Relaxed structures: HfZrVN3

Shear strain was applied to HfZrVN3 between [11-20] and [0001]. The strain is the decrease of the right angle between them, in hundredths of a radian. Only the atoms relaxed in the strained cells.

HfZrVN3 (P3m1), relaxed in r2SCAN+D3(BJ)-ATM (doubtful):
{"group": "P3m1", "cell": {"a": 3.15, "c": 7.5}, "sites": [["Hf", "1c", "2/3", "1/3", 0.8483], ["N", "1a", 0, 0, 0.6725], ["N", "1b", "1/3", "2/3", 0.0103], ["N", "1c", "2/3", "1/3", 0.3144], ["V", "1a", 0, 0, 0.17], ["Zr", "1b", "1/3", "2/3", 0.4845]]}

HfZrVN3 (P3m1), +2.25% shear strain between [11-20] and [0001], relaxed in r2SCAN (doubtful):
6
Lattice="1.5788 0.0177 2.7345 1.5788 0.0177 -2.7345 0.0848 7.5143 0" pbc="T T T"
N 1.614 2.382 -0.912
Hf 1.648 6.392 -0.911
N 3.148 0.109 0
Zr 0.043 3.64 0
V 1.596 1.298 0.912
N 1.637 5.072 0.912

HfZrVN3 (P3m1), +2.25% shear strain between [11-20] and [0001], relaxed in PBE (doubtful):
6
Lattice="1.5817 0.0178 2.7395 1.5817 0.0178 -2.7395 0.085 7.5535 0" pbc="T T T"
N 1.616 2.388 -0.914
Hf 1.651 6.418 -0.913
N 3.154 0.124 0
Zr 0.043 3.667 0
V 1.598 1.301 0.913
N 1.639 5.091 0.913

HfZrVN3 (P3m1), +4.5% shear strain between [11-20] and [0001], relaxed in r2SCAN (doubtful):
6
Lattice="1.5788 0.0354 2.7345 1.5788 0.0354 -2.7345 0.1696 7.5143 0" pbc="T T T"
N 1.649 2.4 -0.913
Hf 1.717 6.41 -0.91
N 3.138 0.143 0.001
Zr 0.085 3.639 -0.001
V 1.613 1.317 0.912
N 1.695 5.089 0.912

HfZrVN3 (P3m1), +4.5% shear strain between [11-20] and [0001], relaxed in PBE (doubtful):
6
Lattice="1.5817 0.0356 2.7395 1.5817 0.0356 -2.7395 0.17 7.5535 0" pbc="T T T"
N 1.651 2.406 -0.915
Hf 1.72 6.436 -0.912
N 3.145 0.158 0.001
Zr 0.086 3.667 -0.001
V 1.616 1.32 0.914
N 1.697 5.109 0.913

HfZrVN3 (P3m1), +6.75% shear strain between [11-20] and [0001], relaxed in r2SCAN (doubtful):
6
Lattice="1.5788 0.0531 2.7345 1.5788 0.0531 -2.7345 0.2545 7.5143 0" pbc="T T T"
N 1.684 2.418 -0.915
Hf 1.785 6.428 -0.909
N 3.127 0.175 0.002
Zr 0.128 3.639 -0.002
V 1.632 1.338 0.913
N 1.752 5.106 0.912

HfZrVN3 (P3m1), +6.75% shear strain between [11-20] and [0001], relaxed in PBE (doubtful):
6
Lattice="1.5817 0.0534 2.7395 1.5817 0.0534 -2.7395 0.2549 7.5535 0" pbc="T T T"
N 1.686 2.425 -0.916
Hf 1.788 6.454 -0.911
N 3.135 0.191 0.002
Zr 0.129 3.667 -0.003
V 1.635 1.341 0.915
N 1.754 5.126 0.913

HfZrVN3 (P3m1), +6.75% shear strain between [11-20] and [0001], relaxed in r2SCAN+D3(BJ)-ATM (doubtful):
6
Lattice="1.5751 0.053 2.7282 1.5751 0.053 -2.7282 0.2539 7.5 0" pbc="T T T"
N 1.68 2.412 -0.912
Hf 1.782 6.415 -0.907
N 3.121 0.178 0.002
Zr 0.128 3.633 -0.003
V 1.626 1.332 0.911
N 1.748 5.096 0.91
